Cs2V2I3Br3 (P-3m1)

Cs2V2I3Br3 was built from CsVBr3 (P63/mmc) by making a 2 + 2 superlattice of Br and I (0001) planes.

We optimised the atoms and lattice with plane-wave r2SCAN in our DFT code, keeping the symmetry. For comparison we relaxed it with PBEsol (GPAW) and the machine-learned potential PET-OMat-S+D3(BJ).

Computing times, on virtual CPUs of a shared Intel Xeon (Granite Rapids) server
Method | k-points | One run
r2SCAN (our DFT code) | 3×3×2 | 1.7 min on 12 CPUs
r2SCAN (VASP) | 3×3×2 | not given
PBEsol (GPAW) | 3×3×2 | not given
PET-OMat-S+D3(BJ) | n/a | under 1 s on 1 CPU
One run is the wall time to compute the 20-atom cell from scratch, at fixed geometry with those k-points, plus any analysis of its bands, orbitals and charges, which differs between methods.

Spin-orbit coupling is left out of the properties listed below, though the crystal holds I. The formation energy's elemental references include the Br2 molecule and the I2 molecule. Bulk Cs2V2I3Br3 (2 + 2 superlattice) was computed with parallel spins. At its relaxed geometry under PBEsol, one antiparallel start ends about 140 meV per magnetic atom lower, so the moment, gap and stability given are not the ground state's.

data_Cs2V2I3Br3
_symmetry_space_group_name_H-M 'P-3m1'
_symmetry_Int_Tables_number 164
_cell_length_a 7.993
_cell_length_b 7.993
_cell_length_c 13.418
_cell_angle_alpha 90
_cell_angle_beta 90
_cell_angle_gamma 120
loop_
_atom_site_label
_atom_site_fract_x
_atom_site_fract_y
_atom_site_fract_z
V1 0 0 0.242
V2 0 0 0
V3 0 0 0.5
I1 0.1635 0.3271 0.3701
Br1 0.3052 0.1526 0.12
Cs1 0.6667 0.3333 0.3565
Cs2 0.3333 0.6667 0.1098

Band gap (eV): r2SCAN gives 1.54, PBEsol gives 0.26
Formation energy (eV/atom): r2SCAN gives −1.566, PBEsol gives −1.231, PET-OMat-S+D3(BJ) gives −1.316
Spin moment per atom (μB): r2SCAN gives 0.60, PBEsol gives 0.60
Volume per atom (Å³): r2SCAN gives 37.11, PBEsol gives 34.73, PET-OMat-S+D3(BJ) gives 35.25

In r2SCAN the valence edge is mainly V d; the conduction edge is mainly V d.

At 0 K, PET-OMat-S+D3(BJ) finds no imaginary vibration in a supercell of 80 atoms.